Relaxed structures: Ge2Si3

In Ge2Si3, one Si atom in 18 (next to 1 Ge and 3 Si) was replaced by B, Mg or P. All runs used one cell of 30 atoms, in which the atoms and the lattice relaxed.

B substituting for Si (next to 1 Ge and 3 Si) in Ge2Si3 (Cm), 1 in 18, relaxed in PBEsol (GPAW):
30
Lattice="-3.8754 -0.0008 5.4844 -7.7104 0.0008 -5.4558 1.9377 -9.6951 -2.7407" pbc="T T T"
Ge -5.778 -9.692 -5.379
Si -5.754 -5.566 -5.322
Si -1.921 -7.685 -4.112
Si -5.796 -7.627 -4.136
B -5.792 -3.941 -4.055
Si -7.488 -3.899 -2.869
Si -4.073 -3.901 -2.9
Ge -7.718 -7.679 -2.695
Ge -3.861 -7.683 -2.722
Ge 0.032 -7.657 -2.717
Ge -3.863 0 -2.661
Si -3.888 -5.707 -1.373
Si -7.753 -2.057 -1.39
Si -3.89 -2.049 -1.442
Si -7.753 -5.692 -1.318
Si 0.05 -5.728 -1.282
Si -5.796 -5.791 -0.006
Si -1.94 -5.767 -0.032
Ge -5.795 -2.025 -0.007
Ge -1.942 -2.046 -0.035
Ge -9.625 -2.244 0.147
Si -1.937 -7.682 1.333
Ge -9.672 -0.076 1.334
Ge -1.937 -0.018 1.324
Si -5.86 -3.937 1.434
Si -1.88 -3.935 1.436
Ge -5.798 -0.017 1.366
Si -3.866 -3.895 2.735
Ge -3.841 -0.02 2.827
Si -3.826 -2.023 4.137

Mg substituting for Si (next to 1 Ge and 3 Si) in Ge2Si3 (Cm), 1 in 18, relaxed in PBEsol (GPAW):
30
Lattice="-3.9484 0.0039 5.5427 -7.8842 -0.0026 -5.5337 1.9753 -9.8593 -2.7775" pbc="T T T"
Si -5.927 -6.078 -5.645
Ge -1.973 -9.859 -5.528
Si -5.917 -7.888 -4.203
Si -1.985 -7.834 -4.219
Mg -5.885 -4.071 -4.069
Ge -7.864 -7.771 -2.79
Ge -3.94 -7.799 -2.808
Ge -0.021 -7.823 -2.809
Si -8.041 -3.943 -2.699
Si -3.747 -3.946 -2.67
Ge -7.865 -0.041 -2.715
Ge -7.904 -9.805 -1.442
Ge -3.954 -9.848 -1.441
Ge 0.006 -9.839 -1.391
Si -0.018 -5.874 -1.379
Si -7.898 -5.846 -1.354
Si -7.927 -2.029 -1.385
Si -3.926 -2.002 -1.397
Si -3.92 -5.865 -1.339
Ge -1.986 -9.842 0.033
Si -5.91 -5.879 -0.017
Si -1.958 -5.915 0.01
Ge -9.883 -1.965 0.003
Ge -5.916 -2.045 -0.023
Ge -1.955 -2.015 0.007
Si -1.97 -7.836 1.381
Si -5.876 -3.987 1.424
Si -2.009 -3.993 1.408
Si -3.933 -3.947 2.767
Si -3.951 -2.001 4.126

P substituting for Si (next to 1 Ge and 3 Si) in Ge2Si3 (Cm), 1 in 18, relaxed in PBEsol (GPAW):
30
Lattice="-3.912 -0.005 5.4669 -7.8825 0.0514 -5.5086 1.9947 -9.7463 -2.697" pbc="T T T"
Si -5.89 -5.758 -5.484
Ge -5.907 -9.695 -5.416
Ge -1.939 -9.719 -5.395
Si -5.878 -7.673 -4.101
Si -1.937 -7.706 -4.092
P -5.882 -3.912 -4.069
Ge -5.905 0.034 -4.122
Si -7.856 -3.889 -2.8
Si -3.924 -3.917 -2.767
Ge -7.865 -7.693 -2.749
Ge -3.909 -7.71 -2.739
Ge 0.032 -7.704 -2.71
Si -7.827 -1.978 -1.422
Si -3.944 -1.992 -1.417
Si -3.919 -5.778 -1.327
Si 0.02 -5.757 -1.288
Si -7.819 -5.74 -1.331
Ge -9.83 -1.985 -0.073
Si -5.87 -5.817 -0.009
Si -1.956 -5.821 -0.006
Ge -5.887 -2.011 -0.028
Ge -1.981 -2.038 -0.036
Ge -5.882 0.013 1.337
Ge -1.966 -0.002 1.33
Si -1.931 -7.73 1.369
Si -1.949 -3.954 1.407
Si -5.871 -3.942 1.393
Si -3.913 -3.92 2.722
Ge -3.916 -0.001 2.779
Si -3.926 -2.018 4.079
